Relaxed structures: V2Pt3

In V2Pt3, every V atom was replaced by Nb or W. Each began in the structure of V2Pt3, and the atoms and the lattice relaxed within its symmetry.

V2Pt3 (I4/mmm), relaxed in BEEF-vdW (VASP):
{"group": "I4/mmm", "cell": {"a": 2.737, "c": 19.605}, "sites": [["Pt", "2a", 0, 0, 0], ["Pt", "4e", 0, 0, 0.1927], ["V", "4e", 0, 0, 0.4009]]}

V2Pt3 (I4/mmm), relaxed in optB88-vdW (SIESTA):
{"group": "I4/mmm", "cell": {"a": 2.732, "c": 19.572}, "sites": [["Pt", "2a", 0, 0, 0], ["Pt", "4e", 0, 0, 0.1927], ["V", "4e", 0, 0, 0.4009]]}

Nb2Pt3 (I4/mmm), relaxed in BEEF-vdW (VASP):
{"group": "I4/mmm", "cell": {"a": 2.835, "c": 20.443}, "sites": [["Nb", "4e", 0, 0, 0.3992], ["Pt", "2a", 0, 0, 0], ["Pt", "4e", 0, 0, 0.197]]}

Nb2Pt3 (I4/mmm), relaxed in optB88-vdW (SIESTA):
{"group": "I4/mmm", "cell": {"a": 2.832, "c": 20.386}, "sites": [["Nb", "4e", 0, 0, 0.3991], ["Pt", "2a", 0, 0, 0], ["Pt", "4e", 0, 0, 0.1971]]}

W2Pt3 (I4/mmm), relaxed in BEEF-vdW (VASP):
{"group": "I4/mmm", "cell": {"a": 2.777, "c": 20.449}, "sites": [["Pt", "2a", 0, 0, 0], ["Pt", "4e", 0, 0, 0.1956], ["W", "4e", 0, 0, 0.3985]]}

W2Pt3 (I4/mmm), relaxed in optB88-vdW (SIESTA):
{"group": "I4/mmm", "cell": {"a": 2.773, "c": 20.423}, "sites": [["Pt", "2a", 0, 0, 0], ["Pt", "4e", 0, 0, 0.1957], ["W", "4e", 0, 0, 0.3984]]}

W2Pt3 (I4/mmm), held on the lattice of V2Pt3, relaxed in r2SCAN (VASP):
{"group": "I4/mmm", "cell": {"a": 2.71, "c": 19.467}, "sites": [["Pt", "2a", 0, 0, 0], ["Pt", "4e", 0, 0, 0.1972], ["W", "4e", 0, 0, 0.3981]]}

W2Pt3 (I4/mmm), held on the lattice of V2Pt3, relaxed in PBEsol (Quantum ESPRESSO):
{"group": "I4/mmm", "cell": {"a": 2.693, "c": 19.291}, "sites": [["Pt", "2a", 0, 0, 0], ["Pt", "4e", 0, 0, 0.1973], ["W", "4e", 0, 0, 0.3982]]}

W2Pt3 (I4/mmm), held on the lattice of V2Pt3, relaxed in BEEF-vdW (VASP):
{"group": "I4/mmm", "cell": {"a": 2.737, "c": 19.606}, "sites": [["Pt", "2a", 0, 0, 0], ["Pt", "4e", 0, 0, 0.1969], ["W", "4e", 0, 0, 0.3983]]}

W2Pt3 (I4/mmm), held on the lattice of V2Pt3, relaxed in optB88-vdW (SIESTA):
{"group": "I4/mmm", "cell": {"a": 2.732, "c": 19.572}, "sites": [["Pt", "2a", 0, 0, 0], ["Pt", "4e", 0, 0, 0.197], ["W", "4e", 0, 0, 0.3983]]}
